Relaxed structures: Sr2CoOsO6

Films of Sr2CoOsO6 with (100) faces were cut to different thicknesses. Each has the bulk's composition, and bare surfaces. The in-plane lattice was held at the bulk's, and all atoms relaxed.

Sr2CoOsO6 (I4/m), spin-polarized, relaxed in r2SCAN:
{"group": "I4/m", "cell": {"a": 5.496, "c": 8.021}, "sites": [["Co", "2a", 0, 0, 0], ["O", "4e", 0, 0, 0.2595], ["O", "8h", 0.214, 0.7217, 0.5], ["Os", "2b", 0, 0, 0.5], ["Sr", "4d", 0, 0.5, 0.25]]}

The (100) surface of Sr2CoOsO6 (I4/m), 5.5 Å film, spin-polarized, relaxed in r2SCAN:
20
Lattice="5.4949 0 0 0 8.0213 0 0 0 18.1515" pbc="T T F"
O 1.446 4.011 6.63
O 4.284 0 6.702
Sr 0.18 1.999 7.485
Sr 0.18 6.023 7.485
Co 2.662 4.011 7.853
Os 3.025 0 8.028
O 2.901 1.944 8.009
O 2.901 6.077 8.009
O 4.603 4.011 8.336
O 1.126 0 8.601
O 1.622 4.011 9.551
O 3.64 0 9.816
O 5.342 2.067 10.143
Os 5.217 4.011 10.123
O 5.342 5.955 10.143
Co 0.085 0 10.299
Sr 2.567 2.012 10.666
Sr 2.567 6.009 10.666
O 3.958 4.011 11.449
O 1.302 0 11.521

The (100) surface of Sr2CoOsO6 (I4/m), 5.5 Å film, spin-polarized, relaxed in PBEsol (doubtful):
20
Lattice="5.4749 0 0 0 7.8952 0 0 0 18.1515" pbc="T T F"
O 4.22 0 6.611
O 1.345 3.948 6.7
Sr 0.111 2.006 7.485
Sr 0.111 5.89 7.485
Os 2.952 0 7.917
Co 2.633 3.948 7.89
O 2.868 1.907 8.01
O 2.868 5.988 8.01
O 1.083 0 8.507
O 4.526 3.948 8.461
O 1.655 3.948 9.645
O 3.687 0 9.69
O 5.344 2.041 10.142
O 5.344 5.855 10.142
Os 5.261 3.948 10.234
Co 0.105 0 10.261
Sr 2.627 1.942 10.667
Sr 2.627 5.953 10.667
O 1.393 0 11.452
O 3.992 3.948 11.54

The (100) surface of Sr2CoOsO6 (I4/m), 8.2 Å film, spin-polarized, relaxed in r2SCAN:
30
Lattice="5.4949 0 0 0 8.0213 0 0 0 20.8891" pbc="T T F"
O 4.438 0 6.625
O 1.353 4.011 6.659
Os 2.993 0 7.736
O 2.877 1.913 7.734
Sr 0.146 2.04 7.698
Co 2.699 4.011 7.748
Sr 0.146 5.981 7.698
O 2.877 6.108 7.734
O 1.228 0 8.682
O 4.409 4.011 8.737
O 3.816 0 9.423
O 1.623 4.011 9.386
Co 0 0 10.445
O 0 2.043 10.445
Sr 2.747 2.019 10.445
Os 0 4.011 10.445
O 0 5.979 10.445
Sr 2.747 6.002 10.445
O 1.679 0 11.466
O 3.872 4.011 11.503
O 4.267 0 12.207
O 1.086 4.011 12.152
Co 2.796 4.011 13.141
Os 2.502 0 13.153
O 2.618 1.913 13.155
Sr 5.348 2.04 13.191
Sr 5.348 5.981 13.191
O 2.618 6.108 13.155
O 4.142 4.011 14.23
O 1.057 0 14.265

The (100) surface of Sr2CoOsO6 (I4/m), 8.2 Å film, spin-polarized, relaxed in PBEsol (doubtful):
30
Lattice="5.4749 0 0 0 7.8952 0 0 0 20.8891" pbc="T T F"
O 4.444 0 6.714
O 1.267 3.948 6.686
Sr 0.123 2.028 7.647
Sr 0.123 5.867 7.647
O 2.788 1.875 7.668
O 2.788 6.02 7.668
Os 2.984 0 7.846
Co 2.648 3.948 7.769
O 1.183 0 8.641
O 4.369 3.948 8.78
O 1.62 3.948 9.43
O 3.828 0 9.502
Co 0 0 10.445
O 0 1.993 10.445
Sr 2.737 2.026 10.445
Os 0 3.948 10.445
O 0 5.903 10.445
Sr 2.737 5.869 10.445
O 1.647 0 11.387
O 3.854 3.948 11.459
O 1.106 3.948 12.109
O 4.292 0 12.248
Os 2.491 0 13.043
Co 2.827 3.948 13.12
O 2.687 1.875 13.221
Sr 5.352 2.028 13.242
Sr 5.352 5.867 13.242
O 2.687 6.02 13.221
O 1.031 0 14.175
O 4.208 3.948 14.203

The (100) surface of Sr2CoOsO6 (I4/m), 11.0 Å film, spin-polarized, relaxed in r2SCAN (doubtful):
40
Lattice="5.4949 0 0 0 8.0213 0 0 0 23.6266" pbc="T T F"
O 1.417 4.011 6.583
O 4.47 0 6.693
O 2.843 1.876 7.693
Sr 0.198 2.073 7.668
Co 2.724 4.011 7.722
Sr 0.198 5.948 7.668
O 2.843 6.145 7.693
Os 3.024 0 7.797
O 1.234 0 8.639
O 4.42 4.011 8.644
O 1.635 4.011 9.315
O 3.816 0 9.479
Co 0.083 0 10.376
O 0.017 2.042 10.362
Os 5.49 4.011 10.393
O 0.017 5.979 10.362
Sr 2.744 2.041 10.543
Sr 2.744 5.98 10.543
O 3.922 4.011 11.507
O 1.62 0 11.655
O 1.128 4.011 11.972
O 4.32 0 12.12
Sr 0.003 1.97 13.084
Sr 0.003 6.052 13.084
Os 2.753 0 13.233
O 2.73 1.968 13.264
Co 2.664 4.011 13.251
O 2.73 6.053 13.264
O 4.427 4.011 14.147
O 1.113 0 14.312
O 3.823 0 14.982
O 1.513 4.011 14.987
Os 5.218 4.011 15.829
Co 0.024 0 15.905
O 5.399 2.134 15.934
O 5.399 5.887 15.934
Sr 2.549 1.937 15.959
Sr 2.549 6.084 15.959
O 3.772 4.011 16.934
O 1.33 0 17.043

The (100) surface of Sr2CoOsO6 (I4/m), 11.0 Å film, spin-polarized, relaxed in PBEsol (doubtful):
40
Lattice="5.4749 0 0 0 7.8952 0 0 0 23.6266" pbc="T T F"
O 4.492 0 6.719
O 1.333 3.948 6.677
O 2.82 1.856 7.638
Sr 0.188 2.027 7.626
Sr 0.188 5.869 7.626
O 2.82 6.039 7.638
Co 2.703 3.948 7.768
Os 3.039 0 7.857
O 1.231 0 8.662
O 4.395 3.948 8.731
O 1.664 3.948 9.385
O 3.837 0 9.518
Co 0.126 0 10.357
O 0.033 1.987 10.36
Os 0.01 3.948 10.359
O 0.033 5.908 10.36
Sr 2.736 1.997 10.576
Sr 2.736 5.898 10.576
O 3.968 3.948 11.513
O 1.591 0 11.665
O 1.146 3.948 11.961
O 4.244 0 12.113
Sr 0.002 1.951 13.05
Sr 0.002 5.945 13.05
Os 2.727 0 13.268
O 2.705 1.96 13.267
Co 2.611 3.948 13.27
O 2.705 5.935 13.267
O 4.375 3.948 14.108
O 1.073 0 14.242
O 3.818 0 14.896
O 1.507 3.948 14.965
Os 5.173 3.948 15.77
Co 0.035 0 15.859
Sr 2.55 1.921 16.001
O 5.393 2.091 15.989
O 5.393 5.804 15.989
Sr 2.55 5.974 16.001
O 1.405 0 16.95
O 3.72 3.948 16.908
